Relaxed structures: MgAu2Al

In MgAu2Al, every Mg atom was replaced by Zn, Ag or Cd. Each began in the structure of MgAu2Al, and the atoms and the lattice relaxed within its symmetry.

MgAu2Al (Cm), relaxed in PBEsol:
{"group": "Cm", "cell": {"a": 9.267, "b": 3.342, "c": 4.475, "beta": 104.63}, "sites": [["Al", "2a", 0.2395, 0, 0.6487], ["Au", "2a", 0.0043, 0.5, 0.5071], ["Au", "2a", 0.2426, 0.5, 0.1584], ["Mg", "2a", 0.001, 0, 0.9974]]}

ZnAu2Al (Cm), relaxed in PBEsol:
{"group": "Cm", "cell": {"a": 9.041, "b": 3.331, "c": 4.362, "beta": 105.52}, "sites": [["Al", "2a", 0.2439, 0, 0.6618], ["Au", "2a", 0.0044, 0.5, 0.5027], ["Au", "2a", 0.2408, 0.5, 0.1535], ["Zn", "2a", 0.4983, 0.5, 0.9935]]}

AgAu2Al (started in Cm), unstable to distortion according to a learned potential, relaxed in PBEsol (doubtful: it relaxed to a cell whose proportions differ from the given one's by over 8%):
{"group": "Imm2", "cell": {"a": 3.647, "b": 4.166, "c": 8.595}, "sites": [["Ag", "2a", 0, 0, 0.0178], ["Al", "2b", 0, 0.5, 0.7598], ["Au", "2a", 0, 0, 0.4852], ["Au", "2b", 0, 0.5, 0.2498]]}

CdAu2Al (Cm), unstable to distortion according to a learned potential, relaxed in PBEsol:
{"group": "Cm", "cell": {"a": 9.302, "b": 3.451, "c": 4.518, "beta": 105.9}, "sites": [["Al", "2a", 0.2383, 0, 0.6509], ["Au", "2a", 0.0066, 0.5, 0.4976], ["Au", "2a", 0.2459, 0.5, 0.1815], ["Cd", "2a", 0.4966, 0.5, 0.9815]]}

AgAu2Al (Cm), held on the lattice of MgAu2Al, relaxed in r2SCAN:
{"group": "Cm", "cell": {"a": 9.293, "b": 3.358, "c": 4.491, "beta": 104.09}, "sites": [["Ag", "2a", 0.4921, 0.5, 0.9607], ["Al", "2a", 0.2414, 0, 0.6784], ["Au", "2a", 0.0074, 0.5, 0.481], ["Au", "2a", 0.2465, 0.5, 0.1915]]}

AgAu2Al (Cm), held on the lattice of MgAu2Al, relaxed in PBEsol:
{"group": "Cm", "cell": {"a": 9.266, "b": 3.342, "c": 4.475, "beta": 104.63}, "sites": [["Ag", "2a", 0.4924, 0.5, 0.9594], ["Al", "2a", 0.242, 0, 0.6828], ["Au", "2a", 0.0063, 0.5, 0.4769], ["Au", "2a", 0.2467, 0.5, 0.1924]]}
